Relaxed structures: InN

In InN, a fraction x of the N atoms was replaced by Bi. Every composition used one cell of 8 atoms with 4 of these sites, and the atoms and the lattice relaxed.

In4BiN3 (P-43m), relaxed in r2SCAN (VASP):
{"group": "P-43m", "cell": {"a": 5.437}, "sites": [["Bi", "1b", 0.5, 0.5, 0.5], ["In", "4e", 0.2147, 0.2147, 0.7853], ["N", "3d", 0, 0, 0.5]]}

In4BiN3 (P-43m), relaxed in PBEsol (VASP):
{"group": "P-43m", "cell": {"a": 5.415}, "sites": [["Bi", "1b", 0.5, 0.5, 0.5], ["In", "4e", 0.2136, 0.2136, 0.7864], ["N", "3d", 0, 0, 0.5]]}

In4BiN3 (P-43m), relaxed in LDA (GPAW):
{"group": "P-43m", "cell": {"a": 5.348}, "sites": [["Bi", "1b", 0.5, 0.5, 0.5], ["In", "4e", 0.2131, 0.2131, 0.7869], ["N", "3d", 0, 0, 0.5]]}

In4BiN3 (P-43m), relaxed in optPBE-vdW (VASP):
{"group": "P-43m", "cell": {"a": 5.517}, "sites": [["Bi", "1b", 0.5, 0.5, 0.5], ["In", "4e", 0.2147, 0.2147, 0.7853], ["N", "3d", 0, 0, 0.5]]}

In4BiN3 (P-43m), relaxed in r2SCAN+D4 (VASP):
{"group": "P-43m", "cell": {"a": 5.421}, "sites": [["Bi", "1b", 0.5, 0.5, 0.5], ["In", "4e", 0.2147, 0.2147, 0.7853], ["N", "3d", 0, 0, 0.5]]}

In4BiN3 (P-43m), relaxed in vdW-DF-cx (SIESTA):
{"group": "P-43m", "cell": {"a": 5.48}, "sites": [["Bi", "1b", 0.5, 0.5, 0.5], ["In", "4e", 0.2141, 0.2141, 0.7859], ["N", "3d", 0, 0, 0.5]]}

In4Bi3N (P-43m), unstable to distortion according to a learned potential, relaxed in r2SCAN (VASP):
{"group": "P-43m", "cell": {"a": 6.306}, "sites": [["Bi", "3c", 0, 0.5, 0.5], ["In", "4e", 0.2064, 0.2064, 0.2064], ["N", "1a", 0, 0, 0]]}

In4Bi3N (P-43m), unstable to distortion according to a learned potential, relaxed in PBEsol (VASP):
{"group": "P-43m", "cell": {"a": 6.273}, "sites": [["Bi", "3c", 0, 0.5, 0.5], ["In", "4e", 0.2057, 0.2057, 0.2057], ["N", "1a", 0, 0, 0]]}

In4Bi3N (P-43m), unstable to distortion according to a learned potential, relaxed in LDA (GPAW):
{"group": "P-43m", "cell": {"a": 6.193}, "sites": [["Bi", "3c", 0, 0.5, 0.5], ["In", "4e", 0.2057, 0.2057, 0.2057], ["N", "1a", 0, 0, 0]]}

In4Bi3N (P-43m), unstable to distortion according to a learned potential, relaxed in optPBE-vdW (VASP):
{"group": "P-43m", "cell": {"a": 6.415}, "sites": [["Bi", "3c", 0, 0.5, 0.5], ["In", "4e", 0.2055, 0.2055, 0.2055], ["N", "1a", 0, 0, 0]]}

In4Bi3N (P-43m), unstable to distortion according to a learned potential, relaxed in vdW-DF-cx (SIESTA):
{"group": "P-43m", "cell": {"a": 6.342}, "sites": [["Bi", "3c", 0, 0.5, 0.5], ["In", "4e", 0.2069, 0.2069, 0.2069], ["N", "1a", 0, 0, 0]]}

InBi (F-43m), relaxed in LDA (GPAW):
{"group": "F-43m", "cell": {"a": 6.627}, "sites": [["Bi", "4d", 0.25, 0.25, 0.75], ["In", "4a", 0, 0, 0]]}

InBi (F-43m), relaxed in optPBE-vdW (VASP):
{"group": "F-43m", "cell": {"a": 6.871}, "sites": [["Bi", "4d", 0.25, 0.25, 0.75], ["In", "4a", 0, 0, 0]]}

InBi (F-43m), relaxed in vdW-DF-cx (SIESTA):
{"group": "F-43m", "cell": {"a": 6.773}, "sites": [["Bi", "4d", 0.25, 0.25, 0.75], ["In", "4a", 0, 0, 0]]}
